Relaxed structures: ZrO2

One point defect at a time was put into ZrO2: Zr vacancy; H interstitial; Li interstitial. The perfect cell has 24 atoms. Its lattice was held, and the atoms relaxed.

A neutral Zr vacancy in ZrO2 (Fm-3m), 24-atom cell, spin-polarized, relaxed in PBE (VASP):
{"group": "Fm-3m", "cell": {"a": 10.237}, "sites": [["O", "32f", 0.1233, 0.1233, 0.3767], ["O", "32f", 0.1317, 0.1317, 0.1317], ["Zr", "4b", 0, 0, 0.5], ["Zr", "24d", 0, 0.25, 0.25]]}

A neutral H interstitial in ZrO2 (Fm-3m), 24-atom cell, spin-polarized, relaxed in PBE (VASP):
{"group": "Fm-3m", "cell": {"a": 10.237}, "sites": [["H", "4b", 0, 0, 0.5], ["O", "32f", 0.1243, 0.1243, 0.1243], ["O", "32f", 0.1267, 0.1267, 0.3733], ["Zr", "8c", 0.25, 0.25, 0.25], ["Zr", "24e", 0, 0, 0.2494]]}

A neutral Li interstitial in ZrO2 (Fm-3m), 24-atom cell, spin-polarized, relaxed in PBE (VASP):
{"group": "Fm-3m", "cell": {"a": 10.237}, "sites": [["Li", "4b", 0, 0, 0.5], ["O", "32f", 0.1228, 0.1228, 0.3772], ["O", "32f", 0.1275, 0.1275, 0.1275], ["Zr", "8c", 0.25, 0.25, 0.25], ["Zr", "24e", 0, 0, 0.2418]]}
